Relaxed structures: SrCu2Ge2

Films of SrCu2Ge2 with (100) faces were cut to different thicknesses. Each has the bulk's composition, and bare surfaces. Indices refer to the conventional cell of the ordered crystal (I4/mmm). The in-plane lattice was held at the bulk's, and all atoms relaxed.

SrCu2Ge2 (I4/mmm), relaxed in PBEsol (GPAW):
{"group": "I4/mmm", "cell": {"a": 4.219, "c": 10.178}, "sites": [["Cu", "4d", 0, 0.5, 0.25], ["Ge", "4e", 0, 0, 0.3733], ["Sr", "2a", 0, 0, 0]]}

The (100) surface of SrCu2Ge2 (I4/mmm), 4.2 Å film, relaxed in PBEsol (GPAW):
10
Lattice="10.1776 0 0 0 4.2186 0 0 0 15.1093" pbc="T T F"
Ge 1.285 2.109 6.365
Ge 8.893 2.109 6.365
Sr 5.089 2.109 6.466
Cu 2.379 0 6.805
Cu 7.799 0 6.805
Cu 2.71 2.109 8.305
Cu 7.468 2.109 8.305
Sr 0 0 8.644
Ge 3.804 0 8.745
Ge 6.374 0 8.745

The (100) surface of SrCu2Ge2 (I4/mmm), 6.3 Å film, relaxed in PBEsol (GPAW):
15
Lattice="10.1776 0 0 0 4.2186 0 0 0 17.2186" pbc="T T F"
Ge 1.274 2.109 6.344
Ge 8.904 2.109 6.344
Sr 5.089 2.109 6.486
Cu 2.38 0 6.708
Cu 7.798 0 6.708
Sr 0 0 8.609
Ge 3.813 0 8.609
Ge 6.365 0 8.609
Cu 2.51 2.109 8.609
Cu 7.668 2.109 8.609
Cu 2.38 0 10.511
Cu 7.798 0 10.511
Sr 5.089 2.109 10.732
Ge 1.274 2.109 10.874
Ge 8.904 2.109 10.874

The (100) surface of SrCu2Ge2 (I4/mmm), 8.4 Å film, relaxed in PBEsol (GPAW):
20
Lattice="10.1776 0 0 0 4.2186 0 0 0 19.3279" pbc="T T F"
Ge 1.274 2.109 6.3
Ge 8.904 2.109 6.3
Sr 5.089 2.109 6.49
Cu 2.364 0 6.727
Cu 7.814 0 6.727
Cu 2.543 2.109 8.457
Cu 7.634 2.109 8.457
Sr 0 0 8.619
Ge 3.783 0 8.668
Ge 6.395 0 8.668
Ge 1.306 2.109 10.66
Sr 5.089 2.109 10.709
Ge 8.871 2.109 10.66
Cu 2.545 0 10.871
Cu 7.632 0 10.871
Cu 2.725 2.109 12.601
Cu 7.453 2.109 12.601
Sr 0 0 12.838
Ge 3.815 0 13.028
Ge 6.362 0 13.028
